RuOs3P2O10 (C2/m)

This crystal was built from Fe2PO5 (C2/c) by replacing Fe by Os, then replacing 25% of the Os by Ru in an ordered pattern.

Method
VASP relaxed the cell in r2SCAN, with PBE PAW potentials (O, P, Ru_pv, Os), a 520 eV cutoff, Gaussian smearing of 0.1 eV. That geometry also served for the hybrid HSE06 (VASP). A copy was also relaxed with PBEsol (VASP).

Computing times, on virtual CPUs of a shared Intel Xeon server
Method | k-points | One run
r2SCAN (VASP) | 6×6×6 | not given
PBEsol (VASP) | 6×6×6 | not given
HSE06 (VASP) | 6×6×6 | not given
PBEsol+DMFT (w2dynamics) | 6×6×6 | 12 min on 8 CPUs
One run is the wall time to compute the 16-atom cell from scratch, at fixed geometry with those k-points, plus any analysis of its bands, orbitals and charges, which differs between methods. HSE06 (VASP) takes its exact exchange from every second k-point along each axis. DMFT's k-points and times are for primitive cells, which can have fewer atoms, and one run covers its bands and all the iterations of its loop.

The formation energy's elemental references include orthorhombic P. HSE06 tends to make a metal's bands too wide and its moments too large, so a GGA is often nearer to measurement. The density of states is a broadened average over interpolated bands, and can be 20% or more from the value at the Fermi level itself.

Properties
Property | Method and value
Formation energy (eV/atom) | r2SCAN gives −1.171, PBEsol gives −1.019
Volume per atom (Å³) | r2SCAN gives 11.64, PBEsol gives 11.50
Density of states within 0.4 eV of E_F (states/eV per atom) | r2SCAN gives 0.11, HSE06 gives 0.05, PBEsol gives 0.17

It has no band gap in r2SCAN, and the states at the Fermi level are mainly Os d and Ru d. It has none in HSE06 either. Dynamical mean-field theory (PBEsol+DMFT in w2dynamics; U = 4.8 eV and J = 0.62 eV on Ru d; a static U of 8 eV on O p and 2 eV on P p) describes the paramagnet at 600 K. Such results depend on U and J, and some true Mott insulators stay metals. The paramagnet is a Fermi liquid. It has a mass enhancement of 1.0 and no large unscreened d moment.

Stability
At 0 K, the machine-learned potential MACE-MPA-0 finds it unstable, with imaginary vibration at the zone centre (down to 112i cm⁻¹). Its r2SCAN energy of mixing from Os2PO5 and Ru2PO5 in the I41/amd structure is −4 meV/atom.

Structure
The crystal is monoclinic (C2/m). Its primitive cell in POSCAR format:
RuOs3P2O10
1.0
0 5.4163 0
-0.0375 0 5.3946
6.3927 -2.7081 -2.7407
O P Ru Os
10 2 1 3
Direct
0.1251 0.8751 0.2503
0.8749 0.1249 0.7497
0.7981 0.3137 0.1207
0.2019 0.6863 0.8793
0.6784 0.1714 0.3568
0.3216 0.8286 0.6432
0.7005 0.6695 0.401
0.2995 0.3305 0.599
0.3226 0.3137 0.1207
0.6774 0.6863 0.8793
0.6246 0.3697 0.2491
0.3754 0.6303 0.7509
0 0 0
0 0 0.5
0 0.5 0
0.5 0 0.5